Relaxed structures: Rb2CaThSe4

In Rb2CaThSe4, one Th atom in 4 was replaced by La, Ce or Gd. All runs used one cell of 32 atoms, in which the atoms and the lattice relaxed.

Rb2CaThSe4 (P2/m), relaxed in PBEsol:
{"group": "P2/m", "cell": {"a": 7.401, "b": 4.338, "c": 8.231, "beta": 107.67}, "sites": [["Ca", "1f", 0, 0.5, 0.5], ["Rb", "1a", 0, 0, 0], ["Rb", "1e", 0.5, 0.5, 0], ["Se", "2m", 0.2425, 0, 0.6989], ["Se", "2n", 0.2734, 0.5, 0.299], ["Th", "1g", 0.5, 0, 0.5]]}

Rb2CaThSe4 (P2/m), relaxed in r2SCAN0:
{"group": "P2/m", "cell": {"a": 7.481, "b": 4.372, "c": 8.319, "beta": 107.56}, "sites": [["Ca", "1f", 0, 0.5, 0.5], ["Rb", "1a", 0, 0, 0], ["Rb", "1e", 0.5, 0.5, 0], ["Se", "2m", 0.2432, 0, 0.6981], ["Se", "2n", 0.2739, 0.5, 0.2992], ["Th", "1g", 0.5, 0, 0.5]]}

Rb2CaThSe4 (P2/m), relaxed in HSE06:
{"group": "P2/m", "cell": {"a": 7.499, "b": 4.38, "c": 8.342, "beta": 107.54}, "sites": [["Ca", "1f", 0, 0.5, 0.5], ["Rb", "1a", 0, 0, 0], ["Rb", "1e", 0.5, 0.5, 0], ["Se", "2m", 0.2436, 0, 0.6973], ["Se", "2n", 0.275, 0.5, 0.3003], ["Th", "1g", 0.5, 0, 0.5]]}

La substituting for Th in Rb2CaThSe4 (P2/m), 1 in 4, relaxed in PBEsol:
{"group": "C2/m", "cell": {"a": 14.814, "b": 17.363, "c": 9.26, "beta": 121.87}, "sites": [["Ca", "8j", 0.2494, 0.1249, 0.4993], ["La", "2c", 0, 0, 0.5], ["Rb", "2a", 0, 0, 0], ["Rb", "2b", 0, 0.5, 0], ["Rb", "4g", 0, 0.2521, 0], ["Rb", "8j", 0.2492, 0.1248, 0.9985], ["Se", "4i", 0.2284, 0.5, 0.6995], ["Se", "4i", 0.235, 0, 0.7017], ["Se", "8j", 0.0132, 0.3754, 0.3004], ["Se", "8j", 0.0141, 0.1288, 0.2958], ["Se", "8j", 0.2286, 0.2501, 0.699], ["Th", "2d", 0, 0.5, 0.5], ["Th", "4h", 0, 0.2487, 0.5]]}

La substituting for Th in Rb2CaThSe4 (P2/m), 1 in 4, relaxed in r2SCAN:
{"group": "C2/m", "cell": {"a": 15.022, "b": 17.549, "c": 9.389, "beta": 121.99}, "sites": [["Ca", "8j", 0.2494, 0.1249, 0.4993], ["La", "2c", 0, 0, 0.5], ["Rb", "2a", 0, 0, 0], ["Rb", "2b", 0, 0.5, 0], ["Rb", "4g", 0, 0.2523, 0], ["Rb", "8j", 0.2492, 0.1248, 0.9985], ["Se", "4i", 0.2278, 0.5, 0.6986], ["Se", "4i", 0.2348, 0, 0.7013], ["Se", "8j", 0.0132, 0.3755, 0.3011], ["Se", "8j", 0.0142, 0.1291, 0.2962], ["Se", "8j", 0.2281, 0.2501, 0.6982], ["Th", "2d", 0, 0.5, 0.5], ["Th", "4h", 0, 0.2487, 0.5]]}

Ce substituting for Th in Rb2CaThSe4 (P2/m), 1 in 4, relaxed in PBEsol:
{"group": "C2/m", "cell": {"a": 14.771, "b": 17.319, "c": 9.236, "beta": 121.98}, "sites": [["Ca", "8j", 0.2493, 0.1251, 0.4992], ["Ce", "2c", 0, 0, 0.5], ["Rb", "2a", 0, 0, 0], ["Rb", "2b", 0, 0.5, 0], ["Rb", "4g", 0, 0.2488, 0], ["Rb", "8j", 0.2498, 0.1249, 0.9995], ["Se", "4i", 0.2241, 0, 0.6951], ["Se", "4i", 0.2285, 0.5, 0.6992], ["Se", "8j", 0.0126, 0.1237, 0.3014], ["Se", "8j", 0.0131, 0.3749, 0.2987], ["Se", "8j", 0.2288, 0.2501, 0.6996], ["Th", "2d", 0, 0.5, 0.5], ["Th", "4h", 0, 0.2493, 0.5]]}

Ce substituting for Th in Rb2CaThSe4 (P2/m), 1 in 4, relaxed in r2SCAN:
{"group": "C2/m", "cell": {"a": 14.957, "b": 17.511, "c": 9.359, "beta": 122.06}, "sites": [["Ca", "8j", 0.2492, 0.1251, 0.4991], ["Ce", "2c", 0, 0, 0.5], ["Rb", "2a", 0, 0, 0], ["Rb", "2b", 0, 0.5, 0], ["Rb", "4g", 0, 0.2489, 0], ["Rb", "8j", 0.2497, 0.1248, 0.9996], ["Se", "4i", 0.2234, 0, 0.6941], ["Se", "4i", 0.2278, 0.5, 0.6982], ["Se", "8j", 0.0128, 0.1238, 0.3017], ["Se", "8j", 0.0133, 0.3749, 0.2992], ["Se", "8j", 0.2281, 0.2501, 0.6987], ["Th", "2d", 0, 0.5, 0.5], ["Th", "4h", 0, 0.2492, 0.5]]}

Ce substituting for Th in Rb2CaThSe4 (P2/m), 1 in 4, relaxed in r2SCAN0:
{"group": "C2/m", "cell": {"a": 14.916, "b": 17.443, "c": 9.347, "beta": 122.04}, "sites": [["Ca", "8j", 0.2489, 0.1251, 0.4988], ["Ce", "2c", 0, 0, 0.5], ["Rb", "2a", 0, 0, 0], ["Rb", "2b", 0, 0.5, 0], ["Rb", "4g", 0, 0.2484, 0], ["Rb", "8j", 0.2497, 0.1248, 0.9996], ["Se", "4i", 0.2212, 0, 0.6929], ["Se", "4i", 0.2279, 0.5, 0.6986], ["Se", "8j", 0.0122, 0.1232, 0.3018], ["Se", "8j", 0.0132, 0.3749, 0.2989], ["Se", "8j", 0.2282, 0.2501, 0.6992], ["Th", "2d", 0, 0.5, 0.5], ["Th", "4h", 0, 0.2489, 0.5]]}

Ce substituting for Th in Rb2CaThSe4 (P2/m), 1 in 4, relaxed in HSE06:
{"group": "C2/m", "cell": {"a": 14.956, "b": 17.482, "c": 9.374, "beta": 122.04}, "sites": [["Ca", "8j", 0.2489, 0.1252, 0.4987], ["Ce", "2c", 0, 0, 0.5], ["Rb", "2a", 0, 0, 0], ["Rb", "2b", 0, 0.5, 0], ["Rb", "4g", 0, 0.2487, 0], ["Rb", "8j", 0.2497, 0.1249, 0.9996], ["Se", "4i", 0.2208, 0, 0.692], ["Se", "4i", 0.2273, 0.5, 0.6977], ["Se", "8j", 0.0122, 0.1234, 0.3028], ["Se", "8j", 0.0131, 0.3749, 0.3], ["Se", "8j", 0.2275, 0.25, 0.6983], ["Th", "2d", 0, 0.5, 0.5], ["Th", "4h", 0, 0.249, 0.5]]}

Gd substituting for Th in Rb2CaThSe4 (P2/m), 1 in 4, spin-polarized, relaxed in PBEsol:
{"group": "C2/m", "cell": {"a": 14.784, "b": 17.202, "c": 9.267, "beta": 121.99}, "sites": [["Ca", "8j", 0.2487, 0.1242, 0.4997], ["Gd", "2c", 0, 0, 0.5], ["Rb", "2a", 0, 0, 0], ["Rb", "2b", 0, 0.5, 0], ["Rb", "4g", 0, 0.249, 0], ["Rb", "8j", 0.2492, 0.1244, 0.9981], ["Se", "4i", 0.2284, 0, 0.6983], ["Se", "4i", 0.2288, 0.5, 0.6999], ["Se", "8j", 0.013, 0.1241, 0.2987], ["Se", "8j", 0.0133, 0.3746, 0.2999], ["Se", "8j", 0.2293, 0.2501, 0.6996], ["Th", "2d", 0, 0.5, 0.5], ["Th", "4h", 0, 0.2469, 0.5]]}

Gd substituting for Th in Rb2CaThSe4 (P2/m), 1 in 4, spin-polarized, relaxed in r2SCAN:
{"group": "C2/m", "cell": {"a": 14.981, "b": 17.402, "c": 9.39, "beta": 122.04}, "sites": [["Ca", "8j", 0.2487, 0.1242, 0.4998], ["Gd", "2c", 0, 0, 0.5], ["Rb", "2a", 0, 0, 0], ["Rb", "2b", 0, 0.5, 0], ["Rb", "4g", 0, 0.2492, 0], ["Rb", "8j", 0.2492, 0.1244, 0.9983], ["Se", "4i", 0.2282, 0.5, 0.6988], ["Se", "4i", 0.2284, 0, 0.6979], ["Se", "8j", 0.0131, 0.1245, 0.2993], ["Se", "8j", 0.0134, 0.3747, 0.3005], ["Se", "8j", 0.2287, 0.25, 0.6987], ["Th", "2d", 0, 0.5, 0.5], ["Th", "4h", 0, 0.2469, 0.5]]}
